Relaxed structures: Hf3VN4

The amount of Zr in Hf3VN4 was varied, by putting it in place of one Hf atom (site 1 of 2) in cells of 32 and 16 atoms. In each cell the atoms and the lattice relaxed.

Hf3VN4 (R-3m), relaxed in PBEsol (VASP):
{"group": "R-3m", "cell": {"a": 3.132, "c": 30.068}, "sites": [["Hf", "3b", 0, 0, 0.5], ["Hf", "6c", 0, 0, 0.2545], ["N", "6c", 0, 0, 0.1225], ["N", "6c", 0, 0, 0.3711], ["V", "3a", 0, 0, 0]]}

Hf3VN4 (R-3m), relaxed in r2SCAN (VASP):
{"group": "R-3m", "cell": {"a": 3.154, "c": 30.209}, "sites": [["Hf", "3b", 0, 0, 0.5], ["Hf", "6c", 0, 0, 0.2546], ["N", "6c", 0, 0, 0.1225], ["N", "6c", 0, 0, 0.3721], ["V", "3a", 0, 0, 0]]}

Zr substituting for Hf (site 1 of 2) in Hf3VN4 (R-3m), 8.33% Zr, relaxed in PBEsol (VASP) (doubtful: the cells may differ in a second way, such as a distortion that only some of them made, so their differences needn't come from the stated change):
{"group": "R3m", "cell": {"a": 6.264, "c": 30.169}, "sites": [["Hf", "3a", 0, 0, 0.4993], ["Hf", "3a", 0, 0, 0.7436], ["Hf", "9b", 0.0005, 0.5003, 0.2547], ["Hf", "9b", 0.0039, 0.5019, 0.7465], ["Hf", "9b", 0.1681, 0.3363, 0.8334], ["N", "3a", 0, 0, 0.1227], ["N", "3a", 0, 0, 0.3732], ["N", "3a", 0, 0, 0.6298], ["N", "3a", 0, 0, 0.8773], ["N", "9b", 0.0022, 0.5011, 0.3703], ["N", "9b", 0.008, 0.504, 0.6292], ["N", "9b", 0.1685, 0.3371, 0.456], ["N", "9b", 0.1708, 0.3416, 0.2102], ["V", "3a", 0, 0, 0.005], ["V", "9b", 0.0306, 0.5153, 0.9984], ["Zr", "3a", 0, 0, 0.2533]]}

Zr substituting for Hf (site 1 of 2) in Hf3VN4 (R-3m), 8.33% Zr, relaxed in r2SCAN (VASP) (doubtful: the cells may differ in a second way, such as a distortion that only some of them made, so their differences needn't come from the stated change):
{"group": "R3m", "cell": {"a": 6.311, "c": 30.316}, "sites": [["Hf", "3a", 0, 0, 0.2568], ["Hf", "3a", 0, 0, 0.5009], ["Hf", "9b", 0.0051, 0.5025, 0.5], ["Hf", "9b", 0.1669, 0.3337, 0.0785], ["Hf", "9b", 0.1696, 0.3393, 0.5867], ["N", "3a", 0, 0, 0.123], ["N", "3a", 0, 0, 0.3716], ["N", "3a", 0, 0, 0.6261], ["N", "3a", 0, 0, 0.8771], ["N", "9b", 0.0047, 0.5023, 0.877], ["N", "9b", 0.0106, 0.5053, 0.1234], ["N", "9b", 0.1682, 0.3365, 0.9622], ["N", "9b", 0.1727, 0.3455, 0.7047], ["V", "3a", 0, 0, 0.9934], ["V", "9b", 0.1839, 0.3678, 0.3357], ["Zr", "3a", 0, 0, 0.7465]]}

Zr substituting for Hf (site 1 of 2) in Hf3VN4 (R-3m), 16.7% Zr, relaxed in PBEsol (VASP):
16
Lattice="1.5677 -2.7153 0 -1.5677 -2.7153 0 0 -1.8102 -20.1012" pbc="T T T"
N 0 -5.431 -18.972
Hf 0 -3.62 -17.743
N 0 -1.81 -16.426
Hf 0 -5.431 -15.09
N 0 -3.62 -13.803
Zr 0 -1.81 -12.433
N 0 -5.431 -11.13
V 0 -3.62 -10.05
N 0 -1.81 -8.885
Hf 0 -5.431 -7.654
N 0 -3.62 -6.342
Hf 0 -1.81 -5.018
N 0 -5.431 -3.688
Hf 0 -3.62 -2.375
N 0 -1.81 -1.143
V 0 -5.431 -0.007

Zr substituting for Hf (site 1 of 2) in Hf3VN4 (R-3m), 16.7% Zr, relaxed in r2SCAN (VASP):
16
Lattice="1.579 -2.7349 0 -1.579 -2.7349 0 0 -1.8233 -20.2028" pbc="T T T"
N 0 -5.47 -19.041
Hf 0 -3.647 -17.84
N 0 -1.823 -16.508
Hf 0 -5.47 -15.167
N 0 -3.647 -13.886
Zr 0 -1.823 -12.493
N 0 -5.47 -11.202
V 0 -3.647 -10.108
N 0 -1.823 -8.898
Hf 0 -5.47 -7.692
N 0 -3.647 -6.372
Hf 0 -1.823 -5.043
N 0 -5.47 -3.706
Hf 0 -3.647 -2.383
N 0 -1.823 -1.178
V 0 0 -0.004
